Relaxed structures: Fe4Pt3Pd

In Fe4Pt3Pd, every Pd atom was replaced by Mn or Ni. Each began in the structure of Fe4Pt3Pd, and the atoms and the lattice relaxed within its symmetry.

Fe4Pt3Pd (Pmmm), spin-polarized, relaxed in PBEsol:
{"group": "Pmmm", "cell": {"a": 3.713, "b": 3.796, "c": 7.585}, "sites": [["Fe", "1a", 0, 0, 0], ["Fe", "1c", 0, 0, 0.5], ["Fe", "2r", 0, 0.5, 0.2506], ["Pd", "1f", 0.5, 0.5, 0], ["Pt", "1h", 0.5, 0.5, 0.5], ["Pt", "2s", 0.5, 0, 0.2484]]}

Fe4Pt3Pd (Pmmm), spin-polarized, relaxed in HSE06:
{"group": "Pmmm", "cell": {"a": 3.696, "b": 3.958, "c": 7.785}, "sites": [["Fe", "1a", 0, 0, 0], ["Fe", "1c", 0, 0, 0.5], ["Fe", "2r", 0, 0.5, 0.2517], ["Pd", "1f", 0.5, 0.5, 0], ["Pt", "1h", 0.5, 0.5, 0.5], ["Pt", "2s", 0.5, 0, 0.2478]]}

Fe4Pt3Ni (Pmmm), spin-polarized, relaxed in r2SCAN:
{"group": "Pmmm", "cell": {"a": 3.703, "b": 3.788, "c": 7.568}, "sites": [["Fe", "1a", 0, 0, 0], ["Fe", "1c", 0, 0, 0.5], ["Fe", "2r", 0, 0.5, 0.2371], ["Ni", "1f", 0.5, 0.5, 0], ["Pt", "1h", 0.5, 0.5, 0.5], ["Pt", "2s", 0.5, 0, 0.2398]]}

Fe4Pt3Ni (Pmmm), spin-polarized, relaxed in HSE06:
{"group": "Pmmm", "cell": {"a": 3.694, "b": 3.902, "c": 7.604}, "sites": [["Fe", "1a", 0, 0, 0], ["Fe", "1c", 0, 0, 0.5], ["Fe", "2r", 0, 0.5, 0.2414], ["Ni", "1f", 0.5, 0.5, 0], ["Pt", "1h", 0.5, 0.5, 0.5], ["Pt", "2s", 0.5, 0, 0.2415]]}
